Relaxed structures: In2PSb

Biaxial strain was applied to In2PSb in the (0001) plane. Positive strain is tensile. The atoms and the rest of the lattice relaxed, so that the only stress is the imposed one.

In2PSb (P3m1), relaxed in LDA (VASP):
{"group": "P3m1", "cell": {"a": 4.33, "c": 7.161}, "sites": [["In", "1b", "1/3", "2/3", 0.0329], ["In", "1c", "2/3", "1/3", 0.4893], ["P", "1c", "2/3", "1/3", 0.1356], ["Sb", "1b", "1/3", "2/3", 0.6422]]}

In2PSb (P3m1), -1% biaxial strain in the (0001) plane, relaxed in LDA (VASP):
{"group": "P3m1", "cell": {"a": 4.287, "c": 7.202}, "sites": [["In", "1b", "1/3", "2/3", 0.0317], ["In", "1c", "2/3", "1/3", 0.4878], ["P", "1c", "2/3", "1/3", 0.1367], ["Sb", "1b", "1/3", "2/3", 0.6438]]}

In2PSb (P3m1), -0.5% biaxial strain in the (0001) plane, relaxed in LDA (VASP):
{"group": "P3m1", "cell": {"a": 4.308, "c": 7.181}, "sites": [["In", "1b", "1/3", "2/3", 0.4886], ["In", "1c", "2/3", "1/3", 0.0323], ["P", "1b", "1/3", "2/3", 0.1361], ["Sb", "1c", "2/3", "1/3", 0.643]]}

In2PSb (P3m1), +0.5% biaxial strain in the (0001) plane, relaxed in LDA (VASP):
{"group": "P3m1", "cell": {"a": 4.351, "c": 7.141}, "sites": [["In", "1a", 0, 0, 0.5099], ["In", "1b", "1/3", "2/3", 0.9666], ["P", "1a", 0, 0, 0.8649], ["Sb", "1b", "1/3", "2/3", 0.3586]]}

In2PSb (P3m1), +1% biaxial strain in the (0001) plane, relaxed in LDA (VASP):
{"group": "P3m1", "cell": {"a": 4.373, "c": 7.122}, "sites": [["In", "1b", "1/3", "2/3", 0.4908], ["In", "1c", "2/3", "1/3", 0.0339], ["P", "1b", "1/3", "2/3", 0.1346], ["Sb", "1c", "2/3", "1/3", 0.6406]]}

In2PSb (P3m1), +1% biaxial strain in the (0001) plane, other dimensions held, relaxed in LDA (VASP):
{"group": "P3m1", "cell": {"a": 4.373, "c": 7.161}, "sites": [["In", "1b", "1/3", "2/3", 0.4904], ["In", "1c", "2/3", "1/3", 0.0334], ["P", "1b", "1/3", "2/3", 0.1353], ["Sb", "1c", "2/3", "1/3", 0.6409]]}
